Relaxed structures: Sc3In2N5

In Sc3In2N5, every In atom was replaced by Al, Ga or Y. Each began in the structure of Sc3In2N5, and the atoms and the lattice relaxed within its symmetry.

Sc3Ga2N5 (Immm), relaxed in PBEsol:
{"group": "Immm", "cell": {"a": 3.094, "b": 4.442, "c": 15.238}, "sites": [["Ga", "4j", 0, 0.5, 0.2996], ["N", "2c", 0, 0, 0.5], ["N", "4i", 0, 0, 0.1027], ["N", "4i", 0, 0, 0.2932], ["Sc", "2b", 0, 0.5, 0.5], ["Sc", "4j", 0, 0.5, 0.1052]]}

Sc3Ga2N5 (Immm), held on the lattice of Sc3In2N5, relaxed in PBEsol:
{"group": "Immm", "cell": {"a": 3.225, "b": 4.548, "c": 15.978}, "sites": [["Ga", "4i", 0, 0, 0.2017], ["N", "2d", 0, 0.5, 0], ["N", "4j", 0, 0.5, 0.2064], ["N", "4j", 0, 0.5, 0.3981], ["Sc", "2a", 0, 0, 0], ["Sc", "4i", 0, 0, 0.3956]]}
